Computed properties of In5NP4 (R3m)

This crystal was derived from Ga5NP4 (R3m; itself made from GaP by substitution) by replacing Ga by In.

How was it computed?
We optimised the atoms and lattice with plane-wave PBE in VASP, keeping the symmetry. For comparison we relaxed it with the machine-learned potential MACE-MPA-0.

Computing times, on virtual CPUs of a shared server
Method | k-points | One run
PBE (VASP) | 7×7×7 | 2 min on 4 CPUs
MACE-MPA-0 | n/a | under 1 s on 1 CPU
One run is the wall time to compute the 10-atom cell from scratch, at fixed geometry with those k-points, plus any analysis of its bands, orbitals and charges, which differs between methods.

The formation energy's elemental references include orthorhombic P.

Where are the atoms?
The crystal is trigonal (R3m). Its primitive cell in extended XYZ format, in Å:
10
Lattice="2.0469 -3.5454 0 4.0938 0 0 -2.0469 1.1818 16.7406" pbc="T T T"
N 0 0 7.539
P 4.094 -2.364 14.167
P 2.047 -1.182 10.672
P 4.094 -2.364 4.41
P 2.047 -1.182 0.921
In 4.094 -2.364 16.733
In 2.047 -1.182 13.233
In 0 0 9.73
In 4.094 -2.364 6.992
In 2.047 -1.182 3.491

What is known of its stability?
At 0 K, MACE-MPA-0 finds no imaginary vibration in a supercell of 40 atoms.

What does the calculation predict?
Method | Formation energy (eV/atom) | Volume per atom (Å³) | Bulk modulus (GPa)
PBE | −0.068 | 24.30 | n/a
MACE-MPA-0 | −0.084 | 24.40 | 71

It has no band gap in PBE.